Computed properties of Cd4MgSeTe4 (R3m)

This crystal was derived from Cd4ZnSeTe4 (R3m; itself made from CdTe by substitution) by replacing Zn by Mg.

Structure relaxed by HSE06 in our DFT code. Also run on that structure: TASK (VASP). Relaxed separately: r2SCAN (our DFT code) and the machine-learned potential PET-OMat-S.

Computing times, on virtual CPUs of a shared AMD EPYC server
Method | k-points | One run
HSE06 (our DFT code) | 5×5×5 | 85 s on 8 CPUs
r2SCAN (our DFT code) | 8×8×8 | 3 min on 2 CPUs
TASK (VASP) | 8×8×8 | not given
HSE12s (our DFT code) | 5×5×5 | 80 s on 8 CPUs
PET-OMat-S | n/a | 2.2 s on 1 CPU
One run is the wall time to compute the 10-atom cell from scratch, at fixed geometry with those k-points, plus any analysis of its bands, orbitals and charges, which differs between methods. Semilocal runs correct the energies, forces and stresses of HSE06 (our DFT code) for a coarse k-mesh, and a single run's time leaves them out.

Spin-orbit coupling is left out of the properties listed below, though the crystal holds Te. TASK is a meta-GGA for band gaps, whose exchange depends strongly on the kinetic energy density, with LDA correlation.

The crystal is trigonal (R3m). Its primitive cell in POSCAR format:
Cd4MgSeTe4
1.0
2.2846 3.957 0
-2.2846 3.957 0
0 -2.638 18.6396
Mg Se Cd Te
1 1 4 4
Direct
0.7997 0.7997 0.3991
0.6505 0.6505 0.9515
0.9972 0.9972 0.9915
0.3992 0.3992 0.1977
0.2011 0.2011 0.6032
0.6029 0.6029 0.8087
0.048 0.048 0.144
0.45 0.45 0.35
0.8497 0.8497 0.5492
0.2517 0.2517 0.7552

Mg has 4 Te at 2.79 to 2.80 Å.

Property | Method and value
Band gap (eV) | HSE06 gives 1.39, r2SCAN gives 1.03, TASK gives 1.81
Formation energy (eV/atom) | HSE06 gives −0.711, r2SCAN gives −0.693, PET-OMat-S gives −0.569
Volume per atom (Å³) | HSE06 gives 33.70, r2SCAN gives 33.62, PET-OMat-S gives 34.65
Bulk modulus (GPa) | PET-OMat-S gives 36
Harmonic-mean electron mass (m_e) | r2SCAN gives 0.128
Harmonic-mean hole mass (m_e) | r2SCAN gives 0.28

In HSE06 the gap is direct. PBEsol in our DFT code disagrees on the band gap, giving 0.55 eV.

At 0 K, PET-OMat-S finds no imaginary vibration in a supercell of 40 atoms.